Relaxed structures: InGaNAs

In InGaNAs, every Ga atom was replaced by B, Fe or Sb. Each began in the structure of InGaNAs, and the atoms and the lattice relaxed within its symmetry.

InGaNAs (P3m1), relaxed in r2SCAN (our DFT code):
{"group": "P3m1", "cell": {"a": 3.687, "c": 6.474}, "sites": [["As", "1b", "1/3", "2/3", 0.8468], ["Ga", "1b", "1/3", "2/3", 0.4653], ["In", "1a", 0, 0, 0.0569], ["N", "1a", 0, 0, 0.391]]}

InGaNAs (P3m1), relaxed in r2SCAN+rVV10 (VASP):
{"group": "P3m1", "cell": {"a": 3.669, "c": 6.476}, "sites": [["As", "1b", "1/3", "2/3", 0.8458], ["Ga", "1b", "1/3", "2/3", 0.4647], ["In", "1a", 0, 0, 0.0579], ["N", "1a", 0, 0, 0.3917]]}

InFeNAs (P3m1), unstable to distortion according to a learned potential, relaxed in PBEsol (our DFT code):
{"group": "P3m1", "cell": {"a": 2.976, "c": 8.088}, "sites": [["As", "1b", "1/3", "2/3", 0.761], ["Fe", "1b", "1/3", "2/3", 0.4747], ["In", "1a", 0, 0, 0.1116], ["N", "1a", 0, 0, 0.4127]]}

InFeNAs (P3m1), unstable to distortion according to a learned potential, relaxed in LDA (VASP):
{"group": "P3m1", "cell": {"a": 2.959, "c": 8.013}, "sites": [["As", "1b", "1/3", "2/3", 0.7615], ["Fe", "1b", "1/3", "2/3", 0.4748], ["In", "1a", 0, 0, 0.1126], ["N", "1a", 0, 0, 0.4111]]}

InFeNAs (P3m1), unstable to distortion according to a learned potential, relaxed in r2SCAN+rVV10 (VASP):
{"group": "P3m1", "cell": {"a": 2.986, "c": 8.207}, "sites": [["As", "1b", "1/3", "2/3", 0.7569], ["Fe", "1b", "1/3", "2/3", 0.4754], ["In", "1a", 0, 0, 0.1174], ["N", "1a", 0, 0, 0.4104]]}

InSbNAs (P3m1), unstable to distortion according to a learned potential, relaxed in r2SCAN (our DFT code):
{"group": "P3m1", "cell": {"a": 4.125, "c": 6.143}, "sites": [["As", "1b", "1/3", "2/3", 0.8751], ["In", "1a", 0, 0, 0.0418], ["N", "1a", 0, 0, 0.3996], ["Sb", "1b", "1/3", "2/3", 0.4435]]}

InSbNAs (P3m1), unstable to distortion according to a learned potential, relaxed in PBEsol (our DFT code):
{"group": "P3m1", "cell": {"a": 4.103, "c": 6.115}, "sites": [["As", "1b", "1/3", "2/3", 0.8758], ["In", "1a", 0, 0, 0.0423], ["N", "1a", 0, 0, 0.401], ["Sb", "1b", "1/3", "2/3", 0.441]]}

InSbNAs (P3m1), unstable to distortion according to a learned potential, relaxed in LDA (VASP):
{"group": "P3m1", "cell": {"a": 4.072, "c": 6.075}, "sites": [["As", "1b", "1/3", "2/3", 0.8764], ["In", "1a", 0, 0, 0.0424], ["N", "1a", 0, 0, 0.401], ["Sb", "1b", "1/3", "2/3", 0.4403]]}

InSbNAs (P3m1), unstable to distortion according to a learned potential, relaxed in r2SCAN+rVV10 (VASP):
{"group": "P3m1", "cell": {"a": 4.107, "c": 6.128}, "sites": [["As", "1b", "1/3", "2/3", 0.8747], ["In", "1a", 0, 0, 0.0418], ["N", "1a", 0, 0, 0.4009], ["Sb", "1b", "1/3", "2/3", 0.4426]]}

InSbNAs (P3m1), held on the lattice of InGaNAs, relaxed in r2SCAN (our DFT code):
{"group": "P3m1", "cell": {"a": 3.687, "c": 6.474}, "sites": [["As", "1b", "1/3", "2/3", 0.856], ["In", "1a", 0, 0, 0.058], ["N", "1a", 0, 0, 0.3961], ["Sb", "1b", "1/3", "2/3", 0.45]]}

InSbNAs (P3m1), held on the lattice of InGaNAs, relaxed in PBEsol (our DFT code):
{"group": "P3m1", "cell": {"a": 3.604, "c": 6.612}, "sites": [["As", "1b", "1/3", "2/3", 0.8535], ["In", "1a", 0, 0, 0.0625], ["N", "1a", 0, 0, 0.3859], ["Sb", "1b", "1/3", "2/3", 0.4581]]}

InSbNAs (P3m1), held on the lattice of InGaNAs, relaxed in LDA (VASP):
{"group": "P3m1", "cell": {"a": 3.564, "c": 6.575}, "sites": [["As", "1b", "1/3", "2/3", 0.8534], ["In", "1a", 0, 0, 0.0628], ["N", "1a", 0, 0, 0.3838], ["Sb", "1b", "1/3", "2/3", 0.46]]}

InSbNAs (P3m1), held on the lattice of InGaNAs, relaxed in r2SCAN+rVV10 (VASP):
{"group": "P3m1", "cell": {"a": 3.669, "c": 6.474}, "sites": [["As", "1b", "1/3", "2/3", 0.8549], ["In", "1a", 0, 0, 0.0588], ["N", "1a", 0, 0, 0.3963], ["Sb", "1b", "1/3", "2/3", 0.4499]]}
